ZrNbSb (Pnma)

The starting structure is a calculated one from the Open Quantum Materials Database.

The geometry is from r2SCAN (our DFT code, 500 eV cutoff) under symmetry constraints. Single-point runs followed with the hybrid HSE06 (our DFT code). Values from PBEsol (our DFT code) and the machine-learned potential MACE-MPA-0 follow a separate relaxation.

Computing times, on virtual CPUs of a shared AMD EPYC server
Method | k-points | One run
r2SCAN (our DFT code) | 4×9×4 | 69 s on 1 CPU
r2SCAN (VASP) | 4×9×4 | not given
PBEsol (our DFT code) | 4×9×4 | 52 s on 1 CPU
r2SCAN+SOC (our DFT code) | 4×9×4 | 55 s on 4 CPUs
mBEEF (VASP) | 4×9×4 | not given
HSE06 (our DFT code) | 4×9×4 | 49 s on 8 CPUs
HSEsol (our DFT code) | 4×9×4 | 60 s on 8 CPUs
MACE-MPA-0 | n/a | under 1 s on 1 CPU
PBEsol+DMFT (w2dynamics) | 10×6×4 | not given
One run is the wall time to compute the 12-atom cell from scratch, at fixed geometry with those k-points, plus any analysis of its bands, orbitals and charges, which differs between methods. DMFT's k-points and times are for primitive cells, which can have fewer atoms, and one run covers its bands and all the iterations of its loop.

HSE06 tends to make a metal's bands too wide and its moments too large, so a GGA is often nearer to measurement. The density of states is a broadened average over interpolated bands, and can be 20% or more from the value at the Fermi level itself.

The crystal is orthorhombic (Pnma). Its primitive cell in POSCAR format:
ZrNbSb
1.0
7.3732 0 0
0 3.8107 0
0 0 8.9545
Zr Nb Sb
4 4 4
Direct
0.5577 0.25 0.6689
0.4423 0.75 0.3311
0.9423 0.75 0.1689
0.0577 0.25 0.8311
0.6254 0.25 0.0609
0.3746 0.75 0.9391
0.8746 0.75 0.5609
0.1254 0.25 0.4391
0.7419 0.25 0.3617
0.2581 0.75 0.6383
0.7581 0.75 0.8617
0.2419 0.25 0.1383

Property | r2SCAN | HSE06 | PBEsol | MACE-MPA-0
Formation energy (eV/atom) | −0.624 | n/a | −0.579 | −0.515
Volume per atom (Å³) | 20.97 | n/a | 20.38 | 20.85
Bulk modulus (GPa) | n/a | n/a | 147 | 155
Density of states within 0.4 eV of E_F (states/eV per atom) | 0.46 | 0.38 | 0.50 | n/a
Shear modulus (GPa) | n/a | n/a | 68 | 57
Debye temperature from elasticity (K) | n/a | n/a | 348 | 323
Highest phonon at Γ (cm⁻¹) | n/a | n/a | 276 | 228

It has no band gap in r2SCAN, and the states at the Fermi level are mainly Zr d and Nb d. It has none in HSE06 or HSEsol either. Dynamical mean-field theory (PBEsol+DMFT in w2dynamics; U = 3 eV and J = 0.48 eV on Nb d; a static U of 2 eV on Sb p) describes the paramagnet at 600 K. Such results depend on U and J, and some true Mott insulators stay metals. The paramagnet is a Fermi liquid. It has a mass enhancement of 1.1 and no large unscreened d moment.

At 0 K, PBEsol finds no imaginary vibration at the zone centre.